Crystal record: TaNb3AsBi3 (Pmm2)

TaNb3AsBi3 was built from TaNb3AsP3 (Pmm2; itself made from NbP by substitution) by replacing P by Bi.

We optimised the atoms and lattice with plane-wave r2SCAN in our DFT code, keeping the symmetry. For comparison we relaxed it with the hybrid HSE06 (our DFT code), PBEsol (our DFT code) and the hybrid HISS+SOC (our DFT code).

Computing times, on virtual CPUs of a shared AMD EPYC server
Method | k-points | One run
r2SCAN (our DFT code) | 11×11×3 | 2 min on 1 CPU
PBEsol (our DFT code) | 11×11×3 | 71 s on 1 CPU
LAK (VASP) | 11×11×3 | not given
OFR2 (VASP) | 11×11×3 | not given
HSE06 (our DFT code) | 9×9×3 | 72 s on 6 CPUs
HISS+SOC (our DFT code) | 9×9×3 | 5.5 min on 16 CPUs
One run is the wall time to compute the 8-atom cell from scratch, at fixed geometry with those k-points, plus any analysis of its bands, orbitals and charges, which differs between methods.

HSE06 tends to make a metal's bands too wide and its moments too large, so a GGA is often nearer to measurement. HISS+SOC tends to make a metal's bands too wide and its moments too large, so a GGA is often nearer to measurement. HISS is a doubly range-separated hybrid on PBE, with exact exchange only at middle range. The density of states is a broadened average over interpolated bands, and can be 20% or more from the value at the Fermi level itself.

The crystal is orthorhombic (Pmm2). Its primitive cell in POSCAR format:
TaNb3AsBi3
1.0
3.724 0 0
0 3.6892 0
0 0 12.6168
Bi As Nb Ta
3 1 3 1
Direct
0 0 0.0826
0.5 0 0.3428
0 0.5 0.8232
0.5 0.5 0.5824
0 0 0.5177
0.5 0.5 0.9953
0.5 0 0.7314
0 0.5 0.2552

Property | Method and value
Formation energy (eV/atom) | r2SCAN gives 0.106, HSE06 gives 0.045, PBEsol gives 0.100
Volume per atom (Å³) | r2SCAN gives 21.67, HSE06 gives 21.22, PBEsol gives 21.13, HISS+SOC gives 21.00
Bulk modulus (GPa) | PBEsol gives 133
Density of states at E_F (states/eV per atom) | r2SCAN gives 0.26, HSE06 gives 0.19, PBEsol gives 0.28, HISS+SOC gives 0.18
Shear modulus (GPa) | PBEsol gives 56
Debye temperature from elasticity (K) | PBEsol gives 267
Highest phonon at Γ (cm⁻¹) | r2SCAN gives 237, PBEsol gives 239

It has no band gap in r2SCAN, and the states at the Fermi level are mainly Nb d. It has none in HSE06 or HISS+SOC either.

At 0 K, r2SCAN finds no imaginary vibration at the zone centre. In r2SCAN it is unstable against its elements.